Relaxed structures from a DFT study of interstitial Co in RuSi (P213)

They can include metastable forms and reference structures, such as a clean host or a free molecule. Learned potentials proposed many of the starting structures, and made any amorphous part.

A periodic cell (CoRu36Si36, charge +3), relaxed in r2SCAN:
73
Lattice="0 -4.7051 -9.4102 -9.4102 0 4.7051 -4.7051 9.4102 0" pbc="T T T"
Ru -5.263 2.927 -7.622
Si -2.766 -2.792 -7.471
Si -5.174 0.636 -6.93
Si -5.141 -4.336 -6.644
Si -5.099 5.116 -6.644
Ru -7.641 -0.561 -6.488
Ru -2.923 -0.557 -6.489
Ru -7.614 4.116 -6.5
Co -5.409 -0.705 -5.402
Ru -6.503 -2.96 -5.261
Ru -1.771 -2.955 -5.251
Ru -11.197 1.803 -5.271
Ru -6.522 1.771 -5.244
Si -4.055 -2.222 -5.105
Si -9.026 -1.952 -5.118
Si -8.999 2.772 -5.099
Si -4.287 2.766 -5.082
Si -11.328 -0.417 -4.284
Si -1.911 -0.416 -4.264
Si -11.347 4.25 -4.281
Si -6.618 4.23 -4.29
Ru -8.833 -4.151 -4.155
Ru -8.926 0.569 -4.108
Ru -8.82 5.167 -4.104
Ru -4.135 5.24 -4.138
Si -6.925 -0.461 -4.04
Ru -4.05 0.612 -4.033
Ru -9.995 -1.823 -2.883
Ru -5.245 -1.829 -2.9
Ru -9.98 2.894 -2.88
Ru -5.27 2.893 -2.883
Ru -5.286 7.576 -2.898
Si -12.157 1.929 -2.766
Si -7.49 -2.801 -2.744
Si -7.494 1.946 -2.747
Si -2.733 1.962 -2.71
Si -7.478 6.604 -2.715
Si -9.871 0.388 -1.904
Si -5.102 0.392 -1.886
Si -9.821 5.09 -1.897
Si -5.117 5.103 -1.931
Ru -7.631 -0.579 -1.752
Ru -12.326 4.126 -1.778
Ru -7.611 4.126 -1.765
Ru -2.883 4.149 -1.781
Ru -2.904 -0.584 -1.748
Ru -11.208 6.473 -0.566
Ru -11.2 1.788 -0.542
Ru -6.515 1.761 -0.545
Ru -1.798 1.777 -0.529
Ru -6.502 6.475 -0.537
Si -8.997 -1.965 -0.383
Si -8.997 2.747 -0.398
Si -4.3 2.759 -0.437
Si -8.999 7.443 -0.413
Si -4.305 7.487 -0.439
Si -6.661 -0.432 0.445
Si -11.345 4.27 0.432
Si -6.663 4.263 0.414
Si -6.658 8.993 0.429
Ru -4.099 5.286 0.496
Ru -8.882 0.526 0.568
Ru -4.168 0.559 0.575
Ru -8.861 5.239 0.579
Ru -9.957 2.887 1.809
Ru -5.28 2.894 1.771
Ru -9.98 7.597 1.787
Si -7.509 1.899 1.927
Si -12.178 6.624 1.938
Si -7.498 6.649 1.922
Si -9.841 0.384 2.784
Si -9.853 5.108 2.768
Ru -12.321 8.842 2.913

A periodic cell (CoRu36Si36, charge +1), relaxed in r2SCAN:
73
Lattice="0 -4.7051 -9.4102 -9.4102 0 4.7051 -4.7051 9.4102 0" pbc="T T T"
Ru -5.291 2.897 -7.625
Si -2.781 -2.735 -7.49
Si -5.1 -4.284 -6.687
Si -5.107 0.428 -6.664
Si -5.156 5.102 -6.659
Ru -7.589 -0.561 -6.494
Ru -2.882 -0.514 -6.516
Ru -7.606 4.167 -6.489
Ru -6.456 -2.92 -5.312
Ru -1.799 -2.893 -5.3
Ru -11.196 1.784 -5.3
Ru -6.503 1.791 -5.268
Si -4.267 -1.903 -5.172
Si -8.982 -1.951 -5.146
Si -4.329 2.731 -5.087
Si -8.97 2.751 -5.149
Si -11.311 4.092 -4.593
Si -11.347 -0.406 -4.314
Si -6.623 -0.388 -4.303
Si -1.927 -0.385 -4.304
Si -6.602 4.299 -4.289
Ru -8.847 -4.177 -4.173
Ru -8.846 0.574 -4.161
Ru -4.133 0.554 -4.155
Ru -8.807 5.269 -4.151
Ru -4.189 5.256 -4.14
Ru -5.255 -1.777 -2.957
Co -11.033 5.375 -3.013
Ru -9.986 -1.781 -2.927
Ru -9.94 2.928 -2.921
Ru -5.254 2.874 -2.898
Ru -5.29 7.622 -2.936
Si -7.69 -2.505 -2.781
Si -12.178 1.948 -2.772
Si -7.463 1.926 -2.76
Si -2.76 1.942 -2.781
Si -7.456 6.672 -2.794
Si -9.846 0.466 -1.956
Si -5.116 0.423 -1.947
Si -5.102 5.11 -1.929
Ru -7.64 -0.469 -1.775
Ru -2.915 -0.541 -1.803
Ru -7.517 4.115 -1.762
Ru -2.89 4.152 -1.809
Ru -12.433 4.08 -1.723
Si -9.506 5.178 -1.69
Ru -11.193 1.822 -0.56
Ru -1.774 1.797 -0.572
Ru -6.495 6.512 -0.576
Ru -6.477 1.784 -0.542
Ru -11.221 6.509 -0.532
Si -8.996 -1.924 -0.404
Si -8.977 2.762 -0.411
Si -4.277 2.77 -0.431
Si -8.982 7.49 -0.414
Si -4.315 7.494 -0.436
Si -6.65 -0.417 0.425
Si -11.377 4.291 0.435
Si -6.588 4.315 0.437
Si -6.622 9.001 0.393
Ru -4.127 5.286 0.527
Ru -8.866 0.579 0.554
Ru -4.115 0.57 0.55
Ru -8.812 5.255 0.583
Ru -9.961 2.919 1.788
Ru -5.243 2.912 1.779
Ru -9.937 7.613 1.774
Si -7.458 1.949 1.902
Si -12.159 6.623 1.868
Si -7.471 6.668 1.94
Si -9.841 0.404 2.756
Si -9.801 5.103 2.771
Ru -12.34 8.827 2.801

A periodic cell (CoRu36Si36, charge +1, atomic moments summing to 2 μB), relaxed in r2SCAN:
73
Lattice="0 -4.7051 -9.4102 -9.4102 0 4.7051 -4.7051 9.4102 0" pbc="T T T"
Ru -5.279 2.898 -7.629
Si -2.776 -2.745 -7.484
Si -5.092 -4.283 -6.679
Si -5.108 0.427 -6.659
Si -5.141 5.105 -6.663
Ru -7.589 -0.561 -6.499
Ru -2.895 -0.526 -6.515
Ru -7.598 4.161 -6.497
Ru -6.472 -2.92 -5.32
Ru -1.783 -2.894 -5.294
Ru -11.197 1.773 -5.3
Ru -6.501 1.788 -5.269
Si -8.998 -1.937 -5.15
Si -4.267 -1.91 -5.142
Si -4.329 2.726 -5.085
Si -8.969 2.767 -5.123
Si -11.312 4.06 -4.596
Si -11.349 -0.412 -4.314
Si -6.628 -0.39 -4.305
Si -1.932 -0.402 -4.305
Si -6.597 4.303 -4.3
Ru -8.843 -4.168 -4.192
Ru -8.847 0.572 -4.164
Ru -8.79 5.28 -4.158
Ru -4.137 0.55 -4.146
Ru -4.17 5.268 -4.138
Co -11.06 5.39 -3.056
Ru -9.99 -1.782 -2.925
Ru -5.265 -1.758 -2.927
Ru -9.946 2.901 -2.899
Ru -5.255 2.884 -2.902
Ru -5.285 7.621 -2.93
Si -7.701 -2.487 -2.794
Si -12.181 1.941 -2.755
Si -7.466 1.933 -2.763
Si -2.758 1.945 -2.783
Si -7.456 6.669 -2.785
Si -9.849 0.461 -1.956
Si -5.107 0.436 -1.935
Si -5.103 5.114 -1.935
Ru -7.636 -0.468 -1.774
Ru -2.91 -0.546 -1.799
Ru -7.513 4.123 -1.767
Ru -2.896 4.151 -1.809
Ru -12.418 4.07 -1.704
Si -9.523 5.156 -1.716
Ru -1.78 1.8 -0.578
Ru -11.224 6.518 -0.557
Ru -6.489 6.508 -0.571
Ru -11.202 1.796 -0.543
Ru -6.478 1.788 -0.541
Si -8.996 -1.918 -0.4
Si -8.986 2.761 -0.425
Si -4.277 2.773 -0.426
Si -8.988 7.495 -0.413
Si -4.31 7.49 -0.434
Si -6.643 -0.41 0.418
Si -11.368 4.294 0.427
Si -6.593 4.311 0.434
Si -6.617 9.006 0.396
Ru -4.124 5.282 0.535
Ru -8.862 0.58 0.551
Ru -4.116 0.571 0.55
Ru -8.818 5.262 0.574
Ru -9.961 2.922 1.782
Ru -5.239 2.917 1.787
Ru -9.943 7.614 1.774
Si -7.459 1.951 1.899
Si -12.157 6.628 1.873
Si -7.464 6.666 1.936
Si -9.841 0.407 2.752
Si -9.799 5.104 2.766
Ru -12.337 8.827 2.805

A periodic cell (CoRu36Si36, charge -1), relaxed in r2SCAN:
73
Lattice="0 -4.7051 -9.4102 -9.4102 0 4.7051 -4.7051 9.4102 0" pbc="T T T"
Ru -5.256 2.906 -7.648
Si -2.792 -2.752 -7.492
Si -5.059 -4.357 -6.705
Si -5.142 0.407 -6.673
Si -5.139 5.117 -6.695
Ru -7.55 -0.545 -6.528
Ru -2.93 -0.545 -6.48
Ru -7.581 4.158 -6.538
Ru -6.391 -3.03 -5.377
Ru -1.785 -2.904 -5.287
Si -9.291 -1.882 -5.328
Ru -11.17 1.793 -5.26
Ru -6.455 1.909 -5.294
Si -4.265 -1.977 -5.122
Si -8.971 2.795 -5.107
Si -4.269 2.804 -5.09
Si -11.372 -0.388 -4.282
Si -1.934 -0.415 -4.292
Si -11.344 4.255 -4.334
Si -6.605 4.301 -4.316
Ru -8.865 -4.177 -4.221
Si -6.421 -0.107 -4.248
Ru -8.812 5.216 -4.163
Co -7.687 -1.696 -4.059
Ru -8.847 0.596 -4.106
Ru -4.127 0.573 -4.137
Ru -4.164 5.27 -4.144
Ru -5.227 -1.858 -2.908
Ru -10.007 -1.754 -2.926
Ru -9.982 2.919 -2.894
Ru -5.266 2.903 -2.879
Ru -5.28 7.607 -2.915
Si -12.18 1.938 -2.766
Si -7.48 1.968 -2.753
Si -2.792 1.966 -2.784
Si -7.485 6.623 -2.775
Si -7.515 -2.987 -2.479
Si -9.849 0.428 -1.915
Si -5.119 0.374 -1.916
Si -9.791 5.125 -1.939
Si -5.112 5.112 -1.937
Ru -7.633 -0.564 -1.768
Ru -2.916 -0.588 -1.804
Ru -12.321 4.141 -1.79
Ru -7.599 4.141 -1.778
Ru -2.897 4.179 -1.79
Ru -1.893 1.75 -0.603
Ru -11.218 1.799 -0.553
Ru -6.507 1.77 -0.555
Ru -6.483 6.484 -0.571
Ru -11.161 6.451 -0.46
Si -9.006 -1.926 -0.384
Si -8.998 2.765 -0.423
Si -4.297 2.752 -0.446
Si -8.967 7.436 -0.425
Si -4.285 7.492 -0.435
Si -6.645 -0.438 0.428
Si -11.374 4.268 0.439
Si -6.618 4.283 0.428
Si -6.632 8.97 0.384
Ru -4.142 0.524 0.525
Ru -8.855 0.563 0.561
Ru -8.817 5.248 0.569
Ru -4.133 5.28 0.552
Ru -9.975 2.905 1.779
Ru -5.216 2.885 1.753
Ru -9.926 7.578 1.788
Si -7.436 1.936 1.905
Si -12.147 6.61 1.94
Si -7.445 6.637 1.919
Si -9.806 0.385 2.779
Si -9.783 5.131 2.769
Ru -12.288 8.811 2.857

A periodic cell (CoRu36Si36, charge -3), relaxed in r2SCAN:
73
Lattice="0 -4.7051 -9.4102 -9.4102 0 4.7051 -4.7051 9.4102 0" pbc="T T T"
Ru -5.253 2.901 -7.66
Si -2.799 -2.771 -7.497
Si -5.059 -4.376 -6.706
Si -5.164 0.385 -6.666
Si -5.137 5.13 -6.709
Ru -7.51 -0.581 -6.551
Ru -7.578 4.144 -6.554
Ru -2.94 -0.558 -6.475
Ru -6.382 -3.057 -5.381
Ru -1.803 -2.919 -5.274
Si -9.309 -1.904 -5.323
Ru -11.196 1.792 -5.26
Ru -6.444 1.924 -5.287
Si -4.262 -2.004 -5.124
Si -8.976 2.782 -5.111
Si -4.267 2.799 -5.079
Si -11.365 -0.402 -4.277
Si -1.94 -0.426 -4.292
Si -6.437 -0.121 -4.277
Si -11.347 4.236 -4.339
Si -6.602 4.274 -4.326
Ru -8.847 -4.205 -4.237
Ru -8.805 5.184 -4.167
Co -7.711 -1.7 -4.062
Ru -8.878 0.594 -4.123
Ru -4.144 0.556 -4.138
Ru -4.178 5.258 -4.143
Ru -5.222 -1.896 -2.921
Ru -10.03 -1.787 -2.901
Ru -9.991 2.914 -2.895
Ru -5.267 2.893 -2.863
Ru -5.285 7.599 -2.92
Si -12.195 1.938 -2.764
Si -7.48 1.936 -2.751
Si -2.818 1.966 -2.792
Si -7.493 6.606 -2.777
Si -7.506 -2.987 -2.488
Si -5.16 0.334 -1.923
Si -9.846 0.413 -1.924
Si -9.798 5.129 -1.939
Si -5.121 5.103 -1.938
Ru -2.932 -0.614 -1.808
Ru -7.617 -0.521 -1.769
Ru -12.325 4.144 -1.773
Ru -7.611 4.121 -1.781
Ru -2.909 4.187 -1.782
Ru -1.928 1.737 -0.621
Ru -11.228 1.778 -0.56
Ru -6.489 6.465 -0.572
Ru -6.508 1.773 -0.537
Si -4.289 2.726 -0.454
Si -9.009 -1.93 -0.409
Si -9.012 2.758 -0.41
Ru -11.192 6.434 -0.447
Si -8.985 7.409 -0.428
Si -4.286 7.478 -0.439
Si -6.654 -0.45 0.43
Si -6.614 4.255 0.43
Si -6.636 8.961 0.377
Ru -4.154 0.492 0.521
Si -11.386 4.261 0.456
Ru -8.862 0.553 0.572
Ru -8.806 5.228 0.573
Ru -4.136 5.261 0.561
Ru -10.005 2.9 1.79
Ru -5.199 2.851 1.752
Ru -9.935 7.564 1.797
Si -7.434 1.917 1.906
Si -12.155 6.595 1.936
Si -7.436 6.619 1.92
Si -9.813 0.376 2.798
Si -9.756 5.112 2.802
Ru -12.299 8.797 2.844

A periodic cell (CoRu36Si36, charge -2, atomic moments summing to 1 μB), relaxed in r2SCAN:
73
Lattice="0 -4.7051 -9.4102 -9.4102 0 4.7051 -4.7051 9.4102 0" pbc="T T T"
Ru -5.252 2.908 -7.656
Si -2.797 -2.757 -7.492
Si -5.059 -4.358 -6.703
Si -5.149 0.406 -6.673
Si -5.137 5.126 -6.696
Ru -7.528 -0.555 -6.536
Ru -2.933 -0.546 -6.482
Ru -7.578 4.161 -6.544
Ru -6.381 -3.035 -5.382
Ru -1.794 -2.909 -5.277
Si -9.298 -1.898 -5.335
Ru -11.176 1.801 -5.258
Ru -6.441 1.923 -5.289
Si -4.263 -1.979 -5.119
Si -8.97 2.802 -5.11
Si -4.263 2.809 -5.086
Si -11.362 -0.388 -4.283
Si -1.933 -0.416 -4.295
Si -6.428 -0.105 -4.265
Si -11.344 4.259 -4.335
Si -6.602 4.293 -4.317
Ru -8.856 -4.18 -4.223
Ru -8.805 5.213 -4.156
Co -7.71 -1.687 -4.051
Ru -8.859 0.612 -4.12
Ru -4.132 0.567 -4.138
Ru -4.166 5.273 -4.144
Ru -5.236 -1.858 -2.904
Ru -10.022 -1.776 -2.921
Ru -9.982 2.926 -2.897
Ru -5.264 2.906 -2.873
Ru -5.279 7.609 -2.918
Si -12.184 1.944 -2.768
Si -7.475 1.956 -2.752
Si -2.803 1.973 -2.792
Si -7.486 6.626 -2.774
Si -7.513 -2.982 -2.477
Si -9.839 0.42 -1.924
Si -5.128 0.369 -1.917
Si -9.791 5.13 -1.936
Si -5.112 5.115 -1.938
Ru -2.916 -0.592 -1.805
Ru -7.614 -0.549 -1.759
Ru -12.316 4.148 -1.783
Ru -7.602 4.137 -1.782
Ru -2.899 4.189 -1.79
Ru -1.909 1.749 -0.615
Ru -11.217 1.792 -0.563
Ru -6.484 6.483 -0.572
Ru -6.505 1.776 -0.548
Si -4.289 2.747 -0.451
Ru -11.166 6.449 -0.458
Si -9.008 -1.923 -0.396
Si -9.001 2.764 -0.416
Si -8.971 7.434 -0.426
Si -4.283 7.494 -0.436
Si -6.643 -0.435 0.437
Si -11.375 4.27 0.447
Si -6.614 4.278 0.427
Si -6.632 8.972 0.384
Ru -4.149 0.515 0.525
Ru -8.854 0.561 0.572
Ru -8.806 5.247 0.569
Ru -4.13 5.277 0.553
Ru -5.212 2.877 1.748
Ru -9.989 2.91 1.784
Ru -9.925 7.577 1.794
Si -7.435 1.935 1.906
Si -12.149 6.61 1.941
Si -7.436 6.635 1.921
Si -9.809 0.385 2.79
Si -9.768 5.128 2.784
Ru -12.292 8.809 2.854

A periodic cell (CoRu36Si36, atomic moments summing to 1 μB), relaxed in r2SCAN:
73
Lattice="0 -4.7051 -9.4102 -9.4102 0 4.7051 -4.7051 9.4102 0" pbc="T T T"
Ru -5.285 2.893 -7.625
Si -2.776 -2.74 -7.488
Si -5.092 -4.285 -6.682
Si -5.107 0.427 -6.66
Si -5.148 5.102 -6.66
Ru -7.588 -0.56 -6.498
Ru -2.89 -0.522 -6.514
Ru -7.598 4.16 -6.496
Ru -6.463 -2.923 -5.32
Ru -1.787 -2.891 -5.299
Ru -11.196 1.782 -5.306
Ru -6.503 1.787 -5.267
Si -4.266 -1.914 -5.153
Si -8.987 -1.947 -5.146
Si -4.332 2.726 -5.081
Si -8.971 2.766 -5.127
Si -11.31 4.08 -4.593
Si -11.345 -0.404 -4.315
Si -6.63 -0.39 -4.301
Si -1.931 -0.393 -4.305
Si -6.6 4.306 -4.294
Ru -8.848 -4.176 -4.184
Ru -8.85 0.572 -4.172
Ru -8.795 5.277 -4.162
Ru -4.138 0.555 -4.147
Ru -4.185 5.258 -4.134
Ru -5.258 -1.768 -2.951
Co -11.059 5.38 -3.025
Ru -9.988 -1.779 -2.927
Ru -9.944 2.898 -2.903
Ru -5.258 2.878 -2.9
Ru -5.288 7.623 -2.934
Si -7.696 -2.489 -2.781
Si -12.175 1.941 -2.758
Si -7.47 1.929 -2.761
Si -2.756 1.943 -2.782
Si -7.459 6.673 -2.791
Si -9.852 0.469 -1.958
Si -5.115 0.423 -1.944
Si -5.102 5.111 -1.93
Ru -7.646 -0.456 -1.776
Ru -2.909 -0.542 -1.799
Ru -7.506 4.12 -1.766
Ru -2.894 4.151 -1.807
Ru -12.431 4.069 -1.709
Si -9.51 5.165 -1.711
Ru -1.778 1.801 -0.575
Ru -6.488 6.513 -0.577
Ru -11.199 1.808 -0.538
Ru -6.473 1.784 -0.542
Ru -11.228 6.509 -0.533
Si -8.991 -1.922 -0.402
Si -8.984 2.765 -0.421
Si -4.276 2.77 -0.428
Si -8.991 7.487 -0.42
Si -4.309 7.495 -0.432
Si -6.651 -0.417 0.417
Si -11.373 4.292 0.427
Si -6.587 4.315 0.433
Si -6.615 9.004 0.395
Ru -4.123 5.286 0.533
Ru -8.864 0.584 0.554
Ru -4.112 0.571 0.55
Ru -8.809 5.254 0.572
Ru -9.96 2.924 1.786
Ru -5.242 2.915 1.783
Ru -9.936 7.617 1.771
Si -7.457 1.952 1.9
Si -12.155 6.626 1.864
Si -7.471 6.664 1.938
Si -9.84 0.407 2.755
Si -9.797 5.107 2.765
Ru -12.337 8.829 2.799

A periodic cell (CoRu36Si36, atomic moments summing to 3.1 μB), relaxed in r2SCAN:
73
Lattice="0 -4.7051 -9.4102 -9.4102 0 4.7051 -4.7051 9.4102 0" pbc="T T T"
Ru -5.28 2.89 -7.627
Si -2.773 -2.745 -7.487
Si -5.09 -4.282 -6.676
Si -5.111 0.426 -6.657
Si -5.145 5.099 -6.662
Ru -7.584 -0.554 -6.5
Ru -2.897 -0.528 -6.514
Ru -7.596 4.161 -6.501
Ru -6.478 -2.917 -5.324
Ru -1.782 -2.892 -5.294
Ru -11.199 1.779 -5.309
Ru -6.498 1.79 -5.262
Si -8.989 -1.94 -5.152
Si -4.27 -1.918 -5.14
Si -4.329 2.724 -5.081
Si -8.972 2.773 -5.123
Si -11.309 4.068 -4.6
Si -11.345 -0.406 -4.318
Si -6.63 -0.389 -4.301
Si -1.933 -0.407 -4.308
Si -6.596 4.299 -4.301
Ru -8.846 -4.17 -4.184
Ru -8.851 0.58 -4.172
Ru -8.781 5.269 -4.156
Ru -4.135 0.549 -4.147
Ru -4.178 5.261 -4.134
Co -11.058 5.392 -3.052
Ru -9.988 -1.78 -2.931
Ru -5.262 -1.753 -2.925
Ru -9.954 2.902 -2.893
Ru -5.256 2.88 -2.899
Ru -5.285 7.618 -2.936
Si -7.698 -2.481 -2.789
Si -12.184 1.941 -2.755
Si -7.469 1.931 -2.759
Si -2.755 1.941 -2.78
Si -7.455 6.666 -2.786
Si -9.853 0.465 -1.962
Si -5.107 0.434 -1.932
Si -5.105 5.11 -1.929
Ru -2.905 -0.545 -1.802
Ru -7.645 -0.45 -1.776
Ru -7.505 4.122 -1.76
Ru -2.896 4.147 -1.809
Ru -12.422 4.069 -1.7
Si -9.515 5.161 -1.715
Ru -1.776 1.799 -0.576
Ru -11.241 6.509 -0.553
Ru -6.483 6.515 -0.572
Ru -11.205 1.793 -0.543
Ru -6.475 1.787 -0.537
Si -8.985 -1.922 -0.404
Si -8.989 2.762 -0.43
Si -4.276 2.769 -0.424
Si -8.996 7.492 -0.423
Si -4.306 7.495 -0.432
Si -6.649 -0.411 0.417
Si -11.372 4.292 0.43
Si -6.589 4.315 0.437
Si -6.616 9.002 0.396
Ru -4.125 5.281 0.534
Ru -8.862 0.584 0.555
Ru -4.113 0.569 0.551
Ru -8.807 5.265 0.567
Ru -9.962 2.922 1.779
Ru -5.237 2.917 1.789
Ru -9.945 7.617 1.766
Si -7.462 1.956 1.9
Si -12.159 6.627 1.868
Si -7.466 6.663 1.941
Si -9.842 0.405 2.751
Si -9.793 5.108 2.763
Ru -12.337 8.826 2.799

A periodic cell (CoRu36Si36, charge +2, atomic moments summing to 1 μB), relaxed in r2SCAN:
73
Lattice="0 -4.7051 -9.4102 -9.4102 0 4.7051 -4.7051 9.4102 0" pbc="T T T"
Ru -5.262 2.919 -7.62
Si -2.769 -2.776 -7.473
Si -5.168 0.626 -6.928
Si -5.134 -4.333 -6.646
Si -5.103 5.109 -6.643
Ru -7.653 -0.561 -6.485
Ru -2.91 -0.549 -6.496
Ru -7.614 4.121 -6.503
Co -5.413 -0.706 -5.388
Ru -6.499 -2.971 -5.262
Ru -1.773 -2.956 -5.25
Ru -11.2 1.802 -5.269
Ru -6.527 1.782 -5.234
Si -4.055 -2.224 -5.103
Si -9.022 -1.954 -5.114
Si -8.998 2.767 -5.098
Si -4.29 2.761 -5.083
Si -11.33 -0.418 -4.283
Si -1.913 -0.409 -4.27
Si -11.35 4.246 -4.284
Si -6.619 4.228 -4.291
Ru -8.836 -4.155 -4.153
Ru -8.935 0.568 -4.106
Ru -8.821 5.159 -4.105
Ru -4.138 5.241 -4.134
Si -6.933 -0.465 -4.032
Ru -4.04 0.624 -4.034
Ru -9.989 -1.83 -2.888
Ru -5.239 -1.842 -2.893
Ru -9.984 2.891 -2.879
Ru -5.27 2.9 -2.879
Ru -5.284 7.579 -2.904
Si -12.162 1.923 -2.758
Si -7.494 1.946 -2.752
Si -7.483 -2.804 -2.743
Si -2.728 1.966 -2.709
Si -7.482 6.611 -2.722
Si -9.873 0.382 -1.9
Si -5.099 0.39 -1.894
Si -9.823 5.09 -1.897
Si -5.118 5.103 -1.928
Ru -12.329 4.126 -1.781
Ru -7.615 4.125 -1.763
Ru -2.885 4.148 -1.782
Ru -7.629 -0.58 -1.749
Ru -2.899 -0.58 -1.749
Ru -6.514 1.757 -0.55
Ru -11.215 6.47 -0.554
Ru -11.194 1.795 -0.538
Ru -1.792 1.776 -0.531
Ru -6.504 6.477 -0.541
Si -9 -1.968 -0.385
Si -8.996 2.747 -0.395
Si -4.299 2.756 -0.435
Si -9.002 7.445 -0.416
Si -4.308 7.488 -0.439
Si -6.655 -0.429 0.444
Si -11.348 4.267 0.426
Si -6.664 4.269 0.416
Si -6.652 8.993 0.429
Ru -4.105 5.287 0.487
Ru -8.872 0.531 0.568
Ru -4.156 0.556 0.572
Ru -8.862 5.247 0.575
Ru -9.958 2.891 1.808
Ru -5.285 2.89 1.758
Ru -9.979 7.599 1.788
Si -7.502 1.913 1.93
Si -12.181 6.629 1.939
Si -7.498 6.647 1.931
Si -9.841 0.384 2.78
Si -9.854 5.109 2.767
Ru -12.325 8.843 2.91

A periodic cell (CoRu36Si36, charge -1), relaxed in r2SCAN:
73
Lattice="0 -4.7051 -9.4102 -9.4102 0 4.7051 -4.7051 9.4102 0" pbc="T T T"
Ru -5.269 2.931 -7.604
Si -2.762 -2.745 -7.47
Si -5.128 -4.277 -6.654
Si -5.104 0.462 -6.592
Si -5.101 5.134 -6.641
Ru -7.619 -0.509 -6.493
Ru -2.876 -0.527 -6.503
Ru -7.627 4.186 -6.529
Ru -6.532 -2.911 -5.302
Ru -1.797 -2.87 -5.293
Ru -11.183 1.811 -5.273
Ru -6.543 1.83 -5.285
Si -4.317 -1.901 -5.154
Si -4.31 2.794 -5.16
Si -8.973 -1.933 -5.136
Si -8.977 2.778 -5.14
Si -6.685 4.372 -4.363
Si -11.316 -0.392 -4.331
Si -6.631 -0.39 -4.315
Si -1.942 -0.4 -4.303
Si -11.332 4.301 -4.318
Ru -8.835 -4.152 -4.161
Ru -4.17 0.571 -4.202
Ru -8.864 5.292 -4.201
Ru -4.154 5.313 -4.2
Ru -8.845 0.567 -4.145
Ru -5.308 -1.884 -2.961
Si -2.473 1.934 -3.008
Ru -5.361 3.037 -3.037
Ru -9.969 -1.794 -2.941
Ru -9.951 2.921 -2.937
Ru -5.276 7.626 -2.926
Si -7.505 -2.786 -2.765
Si -12.145 1.968 -2.779
Si -7.495 2.001 -2.795
Si -7.481 6.645 -2.775
Si -9.827 0.406 -1.96
Si -9.837 5.133 -1.967
Si -5.109 5.164 -1.986
Si -5.316 0.133 -1.914
Ru -2.872 4.219 -1.861
Ru -7.625 -0.55 -1.82
Ru -2.889 -0.568 -1.769
Ru -12.287 4.156 -1.801
Ru -7.625 4.227 -1.83
Co -4.051 1.728 -1.726
Ru -11.153 1.818 -0.589
Ru -6.527 1.849 -0.562
Ru -1.75 1.767 -0.579
Ru -11.196 6.514 -0.56
Ru -6.462 6.506 -0.567
Si -8.922 2.777 -0.455
Si -8.999 -1.908 -0.419
Si -8.988 7.481 -0.427
Si -4.284 7.504 -0.409
Si -4.23 3.017 -0.144
Si -6.63 -0.386 0.4
Si -11.335 4.336 0.415
Si -6.649 4.309 0.395
Si -6.615 8.998 0.421
Ru -8.822 0.542 0.545
Ru -8.824 5.313 0.539
Ru -4.111 0.596 0.558
Ru -4.12 5.307 0.578
Ru -9.854 2.951 1.74
Ru -9.973 7.638 1.773
Si -7.483 1.988 1.899
Ru -5.292 2.969 1.865
Si -12.167 6.641 1.916
Si -7.475 6.679 1.923
Si -9.823 5.157 2.734
Si -9.792 0.408 2.756
Ru -12.315 8.847 2.897

A periodic cell (CoRu36Si36, charge -1, atomic moments summing to 2 μB), relaxed in r2SCAN:
73
Lattice="0 -4.7051 -9.4102 -9.4102 0 4.7051 -4.7051 9.4102 0" pbc="T T T"
Ru -5.266 2.939 -7.613
Si -2.758 -2.746 -7.481
Si -5.136 -4.277 -6.645
Si -5.093 0.467 -6.592
Si -5.103 5.135 -6.64
Ru -7.618 -0.505 -6.493
Ru -2.864 -0.526 -6.504
Ru -7.628 4.187 -6.531
Ru -6.535 -2.912 -5.296
Ru -1.795 -2.873 -5.294
Ru -11.189 1.81 -5.275
Ru -6.543 1.832 -5.293
Si -4.317 -1.898 -5.158
Si -4.318 2.8 -5.156
Si -8.964 -1.926 -5.136
Si -8.982 2.778 -5.144
Si -6.687 4.369 -4.362
Si -11.319 -0.39 -4.32
Si -6.628 -0.385 -4.319
Si -1.938 -0.404 -4.303
Si -11.339 4.3 -4.316
Ru -8.843 -4.149 -4.156
Ru -4.173 0.581 -4.204
Ru -8.858 5.296 -4.194
Ru -4.145 5.307 -4.19
Ru -8.845 0.568 -4.149
Ru -5.308 -1.88 -2.964
Si -2.45 1.914 -3.02
Ru -5.373 3.035 -3.031
Ru -9.963 -1.797 -2.942
Ru -9.954 2.925 -2.943
Ru -5.266 7.619 -2.925
Si -7.5 -2.784 -2.771
Si -12.146 1.968 -2.783
Si -7.502 2.001 -2.801
Si -7.476 6.644 -2.774
Si -9.824 0.406 -1.963
Si -9.835 5.135 -1.969
Si -5.106 5.16 -1.978
Si -5.315 0.142 -1.929
Ru -7.625 -0.558 -1.821
Ru -2.876 -0.572 -1.793
Ru -12.296 4.155 -1.801
Ru -7.628 4.215 -1.822
Ru -2.868 4.193 -1.85
Co -4.007 1.716 -1.705
Ru -11.146 1.82 -0.594
Ru -1.739 1.798 -0.571
Ru -6.511 1.856 -0.586
Ru -11.196 6.51 -0.566
Ru -6.47 6.507 -0.565
Si -8.921 2.775 -0.457
Si -8.998 -1.913 -0.42
Si -8.987 7.49 -0.43
Si -4.288 7.501 -0.414
Si -4.253 3.015 -0.133
Si -6.628 -0.381 0.399
Si -11.334 4.335 0.416
Si -6.654 4.311 0.401
Si -6.642 9.004 0.419
Ru -8.82 0.544 0.547
Ru -8.832 5.314 0.539
Ru -4.145 0.585 0.583
Ru -4.122 5.306 0.574
Ru -9.852 2.949 1.731
Ru -9.975 7.634 1.777
Si -7.486 1.985 1.908
Ru -5.299 2.976 1.879
Si -12.167 6.641 1.919
Si -7.474 6.68 1.916
Si -9.825 5.154 2.735
Si -9.796 0.408 2.76
Ru -12.317 8.85 2.9
